Relaxed structures: Ti4As3

One point defect at a time was put into Ti4As3: Ti vacancy; As vacancy; Ti-on-As antisite. The perfect cell has 28 atoms. Its lattice was held, and the atoms relaxed.

A neutral Ti vacancy in Ti4As3 (I-43d), 28-atom cell, relaxed in r2SCAN (VASP):
{"group": "R3", "cell": {"a": 10.845, "c": 13.282}, "sites": [["As", "9b", 0.1626, 0.4562, 0.4581], ["As", "9b", 0.1665, 0.707, 0.2088], ["As", "9b", 0.1675, 0.4571, 0.9581], ["As", "9b", 0.1719, 0.7091, 0.7064], ["Ti", "3a", 0, 0, 0.1758], ["Ti", "3a", 0, 0, 0.4245], ["Ti", "3a", 0, 0, 0.6813], ["Ti", "9b", 0.0474, 0.5964, 0.0244], ["Ti", "9b", 0.0495, 0.4511, 0.2755], ["Ti", "9b", 0.0497, 0.452, 0.7753], ["Ti", "9b", 0.0534, 0.601, 0.5243]]}

A neutral Ti vacancy in Ti4As3 (I-43d), 28-atom cell, relaxed in PBEsol (VASP):
{"group": "R3", "cell": {"a": 10.742, "c": 13.156}, "sites": [["As", "9b", 0.1637, 0.457, 0.4594], ["As", "9b", 0.1667, 0.7071, 0.2089], ["As", "9b", 0.1672, 0.4572, 0.9587], ["As", "9b", 0.1744, 0.7082, 0.7042], ["Ti", "3a", 0, 0, 0.1768], ["Ti", "3a", 0, 0, 0.4247], ["Ti", "3a", 0, 0, 0.6809], ["Ti", "9b", 0.0472, 0.5968, 0.0246], ["Ti", "9b", 0.0496, 0.4527, 0.7757], ["Ti", "9b", 0.0499, 0.4515, 0.2764], ["Ti", "9b", 0.05, 0.599, 0.5229]]}

A neutral As vacancy in Ti4As3 (I-43d), 28-atom cell, relaxed in r2SCAN (VASP):
{"group": "P-4", "cell": {"a": 7.669, "c": 7.669}, "sites": [["As", "1b", 0, 0, 0.5], ["As", "2g", 0, 0.5, 0.747], ["As", "4h", 0.133, 0.2551, 0.1238], ["As", "4h", 0.255, 0.6235, 0.3632], ["Ti", "4h", 0.0698, 0.3222, 0.449], ["Ti", "4h", 0.0723, 0.1738, 0.8039], ["Ti", "4h", 0.1717, 0.5756, 0.0414], ["Ti", "4h", 0.3188, 0.5799, 0.6828]]}

A neutral As vacancy in Ti4As3 (I-43d), 28-atom cell, relaxed in PBEsol (VASP):
{"group": "P-4", "cell": {"a": 7.595, "c": 7.595}, "sites": [["As", "1b", 0, 0, 0.5], ["As", "2g", 0, 0.5, 0.748], ["As", "4h", 0.1317, 0.255, 0.1244], ["As", "4h", 0.2541, 0.624, 0.3643], ["Ti", "4h", 0.0704, 0.3228, 0.45], ["Ti", "4h", 0.0729, 0.1742, 0.8037], ["Ti", "4h", 0.1743, 0.5753, 0.0419], ["Ti", "4h", 0.3197, 0.5793, 0.6845]]}

A neutral Ti-on-As antisite in Ti4As3 (I-43d), 28-atom cell, relaxed in r2SCAN (VASP):
{"group": "P-4", "cell": {"a": 7.669, "c": 7.669}, "sites": [["As", "1b", 0, 0, 0.5], ["As", "2g", 0, 0.5, 0.7441], ["As", "4h", 0.1313, 0.2535, 0.1231], ["As", "4h", 0.2514, 0.6244, 0.3659], ["Ti", "1c", 0.5, 0.5, 0], ["Ti", "4h", 0.0684, 0.173, 0.8001], ["Ti", "4h", 0.073, 0.3226, 0.4476], ["Ti", "4h", 0.1655, 0.5767, 0.0455], ["Ti", "4h", 0.322, 0.5776, 0.6842]]}

A neutral Ti-on-As antisite in Ti4As3 (I-43d), 28-atom cell, relaxed in PBEsol (VASP):
{"group": "P-4", "cell": {"a": 7.595, "c": 7.595}, "sites": [["As", "1b", 0, 0, 0.5], ["As", "2g", 0, 0.5, 0.7444], ["As", "4h", 0.1308, 0.2532, 0.124], ["As", "4h", 0.2513, 0.6244, 0.3658], ["Ti", "1c", 0.5, 0.5, 0], ["Ti", "4h", 0.0698, 0.1734, 0.8008], ["Ti", "4h", 0.0733, 0.3229, 0.4485], ["Ti", "4h", 0.1661, 0.5766, 0.0451], ["Ti", "4h", 0.3221, 0.5779, 0.6843]]}
